Crystal record: Ca4TaNbO9 (P3c1)

This crystal was derived from Mg4Ta2O9 (P-3c1) by replacing 50% of the Ta by Nb in an ordered pattern, then replacing Mg by Zn, then replacing Zn by Ca.

We optimised the atoms and lattice with plane-wave r2SCAN in VASP, keeping the symmetry. We then ran the hybrid HSE06 (VASP) on the result. For comparison we relaxed it with PBEsol (VASP).

Computing times, on virtual CPUs of a shared AMD EPYC server
Method | k-points | One run
r2SCAN (VASP) | 4×4×2 | 3.8 min on 16 CPUs
PBEsol (VASP) | 4×4×2 | 4.1 min on 6 CPUs
TPSS (VASP) | 4×4×2 | 11 min on 8 CPUs
TASK (VASP) | 4×4×2 | 24 min on 8 CPUs
DD-r2SCANH (VASP) | 3×3×1 | 19 min on 16 CPUs
HSE06 (VASP) | 3×3×1 | 14 min on 16 CPUs
One run is the wall time to compute the 30-atom cell from scratch, at fixed geometry with those k-points, plus any analysis of its bands, orbitals and charges, which differs between methods. One run of DD-r2SCANH (VASP) leaves out the run for its permittivity.

data_Ca4TaNbO9
_symmetry_space_group_name_H-M 'P3c1'
_symmetry_Int_Tables_number 158
_cell_length_a 5.64
_cell_length_b 5.64
_cell_length_c 14.751
_cell_angle_alpha 90
_cell_angle_beta 90
_cell_angle_gamma 120
loop_
_atom_site_label
_atom_site_fract_x
_atom_site_fract_y
_atom_site_fract_z
O1 0.2621 0.0009 0.2504
O2 0.2824 0.3235 0.4114
O3 0.323 0.2821 0.0892
Ca1 0.3333 0.6667 0.0237
Ca2 0.6667 0.3333 0.4745
Ca3 0.3333 0.6667 0.3051
Ca4 0.6667 0.3333 0.1954
Nb1 0 0 0.1452
Ta1 0 0 0.3529

Ca has 6 O at 2.26 to 2.48 Å; Ta has 6 O at 1.92 to 2.11 Å; Nb has 6 O at 1.91 to 2.14 Å.

Method | Band gap (eV) | Formation energy (eV/atom) | Volume per atom (Å³) | Harmonic-mean electron mass (m_e)
r2SCAN | 4.49 | −3.313 | 13.54 | 3.332
HSE06 | 5.71 | n/a | n/a | n/a
PBEsol | 4.06 | −3.121 | 13.32 | 3.079

In r2SCAN the gap is indirect; the valence edge is mainly O p; the conduction edge is mainly Nb d.

At 0 K, the machine-learned potential MACE-MPA-0 finds no imaginary vibration at the zone centre.